Relaxed structures: AgSn

Films of AgSn were cut with (100), (110) or (101) faces. Each has the bulk's composition, and bare surfaces. The in-plane lattice was held at the bulk's, and all atoms relaxed.

AgSn (I4/m), relaxed in r2SCAN:
{"group": "I4/m", "cell": {"a": 10.706, "c": 3.147}, "sites": [["Ag", "8h", 0.097, 0.3757, 0], ["Sn", "8h", 0.1025, 0.8248, 0]]}

AgSn (I4/m), relaxed in PBEsol:
{"group": "I4/m", "cell": {"a": 10.613, "c": 3.104}, "sites": [["Ag", "8h", 0.0919, 0.3725, 0], ["Sn", "8h", 0.1103, 0.8227, 0]]}

The (100) surface of AgSn (I4/m), 10.6 Å film, relaxed in r2SCAN:
16
Lattice="3.1469 0 0 0 10.7058 0 0 0 22.0721" pbc="T T F"
Sn 1.573 3.781 6.399
Ag 0 9.281 7.131
Sn 1.573 6.834 7.223
Ag 1.573 0.936 7.442
Sn 1.573 3.403 9.327
Ag 1.573 9.362 9.479
Ag 0 1.045 9.866
Sn 1.573 6.427 10.17
Sn 0 9.632 11.902
Ag 1.573 4.308 12.206
Ag 0 6.697 12.593
Sn 0 1.95 12.745
Ag 0 4.417 14.63
Sn 0 9.224 14.849
Ag 1.573 6.778 14.941
Sn 0 1.572 15.673

The (100) surface of AgSn (I4/m), 10.6 Å film, relaxed in PBEsol:
16
Lattice="3.1043 0 0 0 10.6124 0 0 0 22.0721" pbc="T T F"
Sn 1.552 3.739 6.573
Ag 0 9.244 7.054
Sn 1.552 6.823 7.303
Ag 1.552 0.965 7.406
Ag 1.552 9.247 9.383
Sn 1.552 3.381 9.513
Ag 0 0.984 9.787
Sn 1.552 6.456 10.275
Sn 0 9.463 11.797
Ag 1.552 4.322 12.285
Sn 0 1.925 12.559
Ag 0 6.671 12.689
Ag 0 4.341 14.666
Sn 0 9.096 14.769
Ag 1.552 6.675 15.018
Sn 0 1.567 15.499

The (110) surface of AgSn (I4/m), 15.0 Å film, relaxed in r2SCAN:
16
Lattice="7.7319 -0.0077 0 -0.6373 3.0817 0 0 0 27.0038" pbc="T T F"
Sn 5.16 2.674 6.511
Ag 3.496 0.723 7.976
Sn 0.483 0.1 8.184
Ag 4.999 2.641 9.46
Ag 1.81 1.981 9.898
Sn 6.926 1.432 11.334
Ag 3.941 0.815 11.379
Sn 1.814 1.982 12.982
Sn 5.281 1.092 14.022
Ag 3.153 2.259 15.625
Sn 0.168 1.642 15.67
Ag 5.285 1.093 17.106
Ag 2.096 0.433 17.544
Sn 6.612 2.974 18.82
Ag 3.599 2.351 19.028
Sn 1.934 0.4 20.493

The (110) surface of AgSn (I4/m), 15.0 Å film, relaxed in PBEsol:
16
Lattice="7.6629 -0.0002 0 -0.6287 3.0399 0 0 0 27.0038" pbc="T T F"
Sn 5.066 2.633 6.558
Ag 3.416 0.706 8.026
Sn 0.481 0.099 8.23
Ag 4.948 2.608 9.458
Ag 1.783 1.954 9.97
Sn 6.88 1.423 11.316
Ag 3.937 0.814 11.38
Sn 1.845 1.967 13.014
Sn 5.189 1.073 13.99
Ag 3.097 2.225 15.624
Sn 0.154 1.617 15.688
Ag 5.251 1.086 17.034
Ag 2.086 0.431 17.545
Sn 6.553 2.94 18.774
Ag 3.619 2.333 18.978
Sn 1.968 0.407 20.446

The (101) surface of AgSn (I4/m), 8.9 Å film, relaxed in r2SCAN:
24
Lattice="7.7319 -0.0015 0 -0.3187 7.7253 0 0 0 21.1781" pbc="T T F"
Sn 0.562 2.613 6.697
Sn 5.132 1.18 7.237
Ag 5.877 4.05 7.407
Ag 3.715 6.024 7.69
Ag 3.16 3.246 7.928
Sn 2.002 0.288 8.017
Ag 1.055 5.056 8.249
Sn 6.468 6.677 8.367
Sn 7.268 2.945 9.762
Ag 4.858 4.722 10.063
Sn 4.306 1.788 10.179
Ag 2.636 6.477 10.444
Ag 2.239 3.683 10.734
Sn 0.888 0.646 10.999
Ag 0.017 5.437 11.115
Sn 5.34 7.213 11.416
Sn 6.14 3.48 12.812
Ag 3.821 5.103 12.93
Sn 3.193 2.146 13.161
Ag 1.716 6.914 13.25
Ag 1.16 4.135 13.488
Ag 6.73 6.108 13.772
Sn 0.062 1.254 13.941
Sn 4.314 7.546 14.481

The (101) surface of AgSn (I4/m), 8.9 Å film, relaxed in PBEsol:
24
Lattice="7.6629 0 0 -0.3143 7.6565 0 0 0 21.1781" pbc="T T F"
Sn 0.638 2.727 6.699
Sn 5.186 1.279 7.275
Ag 5.89 4.135 7.424
Ag 3.773 6.061 7.797
Sn 2.083 0.372 8.004
Ag 3.214 3.29 7.958
Ag 1.116 5.086 8.284
Sn 6.491 6.685 8.538
Sn 7.207 2.911 9.681
Ag 4.843 4.648 10.099
Sn 4.175 1.727 10.2
Ag 2.644 6.41 10.467
Ag 2.19 3.66 10.711
Sn 0.973 0.687 10.979
Ag -0.009 5.422 11.079
Sn 5.29 7.158 11.497
Sn 6.006 3.385 12.64
Ag 3.718 4.984 12.894
Sn 3.065 2.041 13.174
Ag 1.62 6.78 13.22
Ag 1.062 4.009 13.381
Ag 6.607 5.935 13.754
Sn -0.037 1.135 13.903
Sn 4.196 7.343 14.479
